Relaxed structures: Mn2AlB2

Films of Mn2AlB2 with (100) faces were cut to different thicknesses. Each has the bulk's composition, and bare surfaces. The in-plane lattice was held at the bulk's, and all atoms relaxed.

The (100) surface of Mn2AlB2 (Cmmm), 5.8 Å film, spin-polarized, relaxed in PBE:
20
Lattice="11.0772 0 0 0 2.8302 0 0 0 17.3375" pbc="T T F"
Mn 1.769 1.415 6.412
Mn 9.308 1.415 6.412
B 3.319 0 6.47
B 7.758 0 6.47
Al 5.539 0 6.57
Al 0 0 7.802
B 2.314 0 7.915
B 8.763 0 7.915
Mn 3.931 1.415 7.974
Mn 7.146 1.415 7.974
B 3.224 0 9.422
B 7.853 0 9.422
Mn 1.608 1.415 9.364
Mn 9.47 1.415 9.364
Al 5.539 0 9.535
Al 0 0 10.768
B 2.219 0 10.868
B 8.858 0 10.868
Mn 3.769 1.415 10.926
Mn 7.308 1.415 10.926

The (100) surface of Mn2AlB2 (Cmmm), 7.2 Å film, spin-polarized, relaxed in PBE:
25
Lattice="11.0772 0 0 0 2.8302 0 0 0 18.7834" pbc="T T F"
Mn 1.697 1.415 6.439
Mn 9.38 1.415 6.439
B 3.255 0 6.454
Al 5.539 0 6.54
B 7.823 0 6.454
Al 0 0 7.894
B 2.264 0 7.921
B 8.814 0 7.921
Mn 3.867 1.415 7.918
Mn 7.21 1.415 7.918
B 3.216 0 9.392
Al 5.539 0 9.392
B 7.861 0 9.392
Mn 1.588 1.415 9.392
Mn 9.489 1.415 9.392
Al 0 0 10.889
B 2.264 0 10.862
B 8.814 0 10.862
Mn 3.867 1.415 10.865
Mn 7.21 1.415 10.865
Al 5.539 0 12.243
B 3.255 0 12.33
B 7.823 0 12.33
Mn 1.697 1.415 12.344
Mn 9.38 1.415 12.344

The (100) surface of Mn2AlB2 (Cmmm), 8.7 Å film, spin-polarized, relaxed in PBE:
30
Lattice="11.0772 0 0 0 2.8302 0 0 0 20.2292" pbc="T T F"
Mn 1.706 1.415 6.423
Mn 9.371 1.415 6.423
B 3.272 0 6.451
Al 5.539 0 6.529
B 7.805 0 6.451
Al 0 0 7.9
B 2.273 0 7.916
B 8.805 0 7.916
Mn 3.884 1.415 7.925
Mn 7.194 1.415 7.925
B 3.24 0 9.381
Al 5.539 0 9.403
B 7.837 0 9.381
Mn 1.617 1.415 9.399
Mn 9.46 1.415 9.399
Al 0 0 10.826
B 2.298 0 10.848
B 8.779 0 10.848
Mn 3.922 1.415 10.831
Mn 7.155 1.415 10.831
B 3.266 0 12.314
Al 5.539 0 12.329
B 7.811 0 12.314
Mn 1.655 1.415 12.304
Mn 9.422 1.415 12.304
Al 0 0 13.7
B 2.266 0 13.778
B 8.811 0 13.778
Mn 3.833 1.415 13.806
Mn 7.245 1.415 13.806

The (100) surface of Mn2AlB2 (Cmmm), 10.1 Å film, spin-polarized, relaxed in PBE:
35
Lattice="11.0772 0 0 0 2.8302 0 0 0 21.6751" pbc="T T F"
Mn 1.716 1.415 6.418
Mn 9.361 1.415 6.418
B 3.284 0 6.456
Al 5.539 0 6.54
B 7.793 0 6.456
Al 0 0 7.879
B 2.271 0 7.91
B 8.807 0 7.91
Mn 3.884 1.415 7.942
Mn 7.194 1.415 7.942
B 3.226 0 9.384
Al 5.539 0 9.414
B 7.852 0 9.384
Mn 1.593 1.415 9.388
Mn 9.484 1.415 9.388
Al 0 0 10.838
B 2.261 0 10.838
B 8.816 0 10.838
Mn 3.886 1.415 10.838
Mn 7.191 1.415 10.838
B 3.226 0 12.291
Al 5.539 0 12.261
B 7.852 0 12.291
Mn 1.593 1.415 12.287
Mn 9.484 1.415 12.287
Mn 3.884 1.415 13.733
Mn 7.194 1.415 13.733
Al 0 0 13.796
B 2.271 0 13.765
B 8.807 0 13.765
Al 5.539 0 15.135
B 3.284 0 15.219
B 7.793 0 15.219
Mn 1.716 1.415 15.257
Mn 9.361 1.415 15.257
